Relaxed structures: WTa3Te8

Hydrostatic pressure was applied to WTa3Te8. The atoms and the lattice relaxed at each pressure.

WTa3Te8 (P-6m2), at 2 GPa, relaxed in r2SCAN+rVV10 (VASP):
{"group": "P-6m2", "cell": {"a": 3.618, "c": 27.342}, "sites": [["Ta", "1a", 0, 0, 0], ["Ta", "2h", "1/3", "2/3", 0.2512], ["Te", "2g", 0, 0, 0.1842], ["Te", "2g", 0, 0, 0.3181], ["Te", "2h", "1/3", "2/3", 0.067], ["Te", "2h", "1/3", "2/3", 0.4355], ["W", "1b", 0, 0, 0.5]]}

WTa3Te8 (P-6m2), at 2 GPa, relaxed in rev-vdW-DF2 (VASP):
{"group": "P-6m2", "cell": {"a": 3.6, "c": 27.092}, "sites": [["Ta", "1a", 0, 0, 0], ["Ta", "2h", "1/3", "2/3", 0.2512], ["Te", "2g", 0, 0, 0.1828], ["Te", "2g", 0, 0, 0.3195], ["Te", "2h", "1/3", "2/3", 0.0685], ["Te", "2h", "1/3", "2/3", 0.434], ["W", "1b", 0, 0, 0.5]]}

WTa3Te8 (P-6m2), at 4 GPa, relaxed in r2SCAN+rVV10 (VASP):
{"group": "P-6m2", "cell": {"a": 3.588, "c": 26.799}, "sites": [["Ta", "1a", 0, 0, 0], ["Ta", "2h", "1/3", "2/3", 0.2513], ["Te", "2g", 0, 0, 0.1829], ["Te", "2g", 0, 0, 0.3195], ["Te", "2h", "1/3", "2/3", 0.0684], ["Te", "2h", "1/3", "2/3", 0.434], ["W", "1b", 0, 0, 0.5]]}

WTa3Te8 (P-6m2), at 4 GPa, relaxed in rev-vdW-DF2 (VASP):
{"group": "P-6m2", "cell": {"a": 3.565, "c": 26.712}, "sites": [["Ta", "1a", 0, 0, 0], ["Ta", "2h", "1/3", "2/3", 0.2512], ["Te", "2g", 0, 0, 0.1816], ["Te", "2g", 0, 0, 0.3206], ["Te", "2h", "1/3", "2/3", 0.0697], ["Te", "2h", "1/3", "2/3", 0.4328], ["W", "1b", 0, 0, 0.5]]}

WTa3Te8 (P-6m2), at 8 GPa, relaxed in r2SCAN+rVV10 (VASP):
{"group": "P-6m2", "cell": {"a": 3.528, "c": 26.245}, "sites": [["Ta", "1a", 0, 0, 0], ["Ta", "2h", "1/3", "2/3", 0.2513], ["Te", "2g", 0, 0, 0.1811], ["Te", "2g", 0, 0, 0.3213], ["Te", "2h", "1/3", "2/3", 0.0703], ["Te", "2h", "1/3", "2/3", 0.4322], ["W", "1b", 0, 0, 0.5]]}

WTa3Te8 (P-6m2), at 8 GPa, relaxed in rev-vdW-DF2 (VASP):
{"group": "P-6m2", "cell": {"a": 3.496, "c": 26.254}, "sites": [["Ta", "1a", 0, 0, 0], ["Ta", "2h", "1/3", "2/3", 0.2511], ["Te", "2g", 0, 0, 0.1796], ["Te", "2g", 0, 0, 0.3222], ["Te", "2h", "1/3", "2/3", 0.0716], ["Te", "2h", "1/3", "2/3", 0.4311], ["W", "1b", 0, 0, 0.5]]}
